Relaxed structures: TaMo

The outermost plane of Ta on both faces of a (001) film of TaMo was replaced by Ti, Nb or W. The film has 10 atoms in its cell. They relaxed, at the in-plane lattice that an earlier step gave it.

A (001) film of TaMo, about 11 Å thick ({110} on the underlying cubic axes), relaxed in PBEsol (our DFT code):
10
Lattice="3.1918 0 0 0 4.4807 0 0 0 22.1349" pbc="T T F"
Ta 1.596 2.24 6.504
Mo 0 0 6.639
Mo 1.596 0 8.743
Ta 0 2.24 8.833
Ta 0 0 11.067
Mo 1.596 2.24 11.067
Ta 0 2.24 13.302
Mo 1.596 0 13.392
Mo 0 0 15.496
Ta 1.596 2.24 15.63

A (001) film of TaMo, about 11 Å thick ({110} on the underlying cubic axes), relaxed in r2SCAN (VASP):
10
Lattice="3.1918 0 0 0 4.4807 0 0 0 22.1349" pbc="T T F"
Ta 1.596 2.24 6.438
Mo 0 0 6.563
Mo 1.596 0 8.705
Ta 0 2.24 8.804
Ta 0 0 11.067
Mo 1.596 2.24 11.067
Ta 0 2.24 13.33
Mo 1.596 0 13.429
Mo 0 0 15.572
Ta 1.596 2.24 15.697

A (001) film of TaMo, about 11 Å thick ({110} on the underlying cubic axes), with Ti for the outermost Ta, relaxed in PBEsol (our DFT code):
10
Lattice="3.1918 0 0 0 4.4807 0 0 0 22.126" pbc="T T F"
Ti 1.596 2.24 6.558
Mo 0 0 6.685
Mo 1.596 0 8.739
Ta 0 2.24 8.834
Ta 0 0 11.063
Mo 1.596 2.24 11.063
Ta 0 2.24 13.292
Mo 1.596 0 13.387
Mo 0 0 15.441
Ti 1.596 2.24 15.568

A (001) film of TaMo, about 11 Å thick ({110} on the underlying cubic axes), with Ti for the outermost Ta, relaxed in r2SCAN (VASP):
10
Lattice="3.1918 0 0 0 4.4807 0 0 0 22.126" pbc="T T F"
Ti 1.596 2.24 6.492
Mo 0 0 6.607
Mo 1.596 0 8.698
Ta 0 2.24 8.809
Ta 0 0 11.063
Mo 1.596 2.24 11.063
Ta 0 2.24 13.317
Mo 1.596 0 13.428
Mo 0 0 15.519
Ti 1.596 2.24 15.634

A (001) film of TaMo, about 11 Å thick ({110} on the underlying cubic axes), with Nb for the outermost Ta, relaxed in PBEsol (our DFT code):
10
Lattice="3.1918 0 0 0 4.4807 0 0 0 22.126" pbc="T T F"
Nb 1.596 2.24 6.477
Mo 0 0 6.659
Mo 1.596 0 8.745
Ta 0 2.24 8.823
Ta 0 0 11.063
Mo 1.596 2.24 11.063
Ta 0 2.24 13.303
Mo 1.596 0 13.381
Mo 0 0 15.467
Nb 1.596 2.24 15.649

A (001) film of TaMo, about 11 Å thick ({110} on the underlying cubic axes), with Nb for the outermost Ta, relaxed in r2SCAN (VASP):
10
Lattice="3.1918 0 0 0 4.4807 0 0 0 22.126" pbc="T T F"
Nb 1.596 2.24 6.41
Mo 0 0 6.587
Mo 1.596 0 8.709
Ta 0 2.24 8.796
Ta 0 0 11.063
Mo 1.596 2.24 11.063
Ta 0 2.24 13.33
Mo 1.596 0 13.417
Mo 0 0 15.539
Nb 1.596 2.24 15.716

A (001) film of TaMo, about 11 Å thick ({110} on the underlying cubic axes), with W for the outermost Ta, relaxed in PBEsol (our DFT code):
10
Lattice="3.1918 0 0 0 4.4807 0 0 0 22.126" pbc="T T F"
Mo 0 0 6.643
W 1.596 2.24 6.588
Mo 1.596 0 8.734
Ta 0 2.24 8.813
Ta 0 0 11.063
Mo 1.596 2.24 11.063
Ta 0 2.24 13.313
Mo 1.596 0 13.392
Mo 0 0 15.483
W 1.596 2.24 15.538

A (001) film of TaMo, about 11 Å thick ({110} on the underlying cubic axes), with W for the outermost Ta, relaxed in r2SCAN (VASP):
10
Lattice="3.1918 0 0 0 4.4807 0 0 0 22.126" pbc="T T F"
W 1.596 2.24 6.516
Mo 0 0 6.573
Mo 1.596 0 8.699
Ta 0 2.24 8.783
Ta 0 0 11.063
Mo 1.596 2.24 11.063
Ta 0 2.24 13.343
Mo 1.596 0 13.427
Mo 0 0 15.553
W 1.596 2.24 15.61
